Relaxed structures: CrPdOSe

A uniaxial stress strained CrPdOSe along [100]. Positive strain is tensile. Indices refer to the conventional cell of the ordered crystal (Cm). The atoms and the rest of the lattice relaxed, so that the only stress is the imposed one.

CrPdOSe (Pm), -1.5% uniaxial strain along [100], spin-polarized, relaxed in LDA (VASP):
{"group": "Pm", "cell": {"a": 5.048, "b": 3.045, "c": 7.149, "beta": 103.15}, "sites": [["Cr", "1a", 0.487, 0, 0.4515], ["Cr", "1b", 0.9868, 0.5, 0.4515], ["O", "1a", 0.1023, 0, 0.3228], ["O", "1b", 0.6023, 0.5, 0.3227], ["Pd", "1a", 0.0084, 0, 0.0308], ["Pd", "1b", 0.5084, 0.5, 0.0307], ["Se", "1a", 0.9024, 0, 0.6951], ["Se", "1b", 0.4024, 0.5, 0.695]]}

CrPdOSe (Pm), +1.5% uniaxial strain along [100], spin-polarized, relaxed in LDA (VASP):
{"group": "Cm", "cell": {"a": 5.202, "b": 3.029, "c": 7.118, "beta": 103.93}, "sites": [["Cr", "2a", 0.4859, 0, 0.45], ["O", "2a", 0.1059, 0, 0.325], ["Pd", "2a", 0.0097, 0, 0.0314], ["Se", "2a", 0.3985, 0.5, 0.6936]]}

CrPdOSe (Pm), +3% uniaxial strain along [100], spin-polarized, relaxed in LDA (VASP):
{"group": "Pm", "cell": {"a": 5.279, "b": 3.02, "c": 7.1, "beta": 104.31}, "sites": [["Cr", "1a", 0.4854, 0, 0.4491], ["Cr", "1b", 0.9852, 0.5, 0.4491], ["O", "1a", 0.1077, 0, 0.3264], ["O", "1b", 0.6077, 0.5, 0.3263], ["Pd", "1a", 0.0105, 0, 0.0319], ["Pd", "1b", 0.5106, 0.5, 0.0318], ["Se", "1a", 0.8964, 0, 0.6928], ["Se", "1b", 0.3964, 0.5, 0.6927]]}

CrPdOSe (Pm), +3% uniaxial strain along [100], other dimensions held, spin-polarized, relaxed in LDA (VASP):
{"group": "Pm", "cell": {"a": 5.279, "b": 3.037, "c": 7.145, "beta": 103.94}, "sites": [["Cr", "1a", 0.4856, 0, 0.4493], ["Cr", "1b", 0.986, 0.5, 0.4493], ["O", "1a", 0.1077, 0, 0.326], ["O", "1b", 0.6078, 0.5, 0.3263], ["Pd", "1a", 0.0102, 0, 0.0316], ["Pd", "1b", 0.5102, 0.5, 0.0318], ["Se", "1a", 0.8962, 0, 0.6928], ["Se", "1b", 0.3963, 0.5, 0.6929]]}
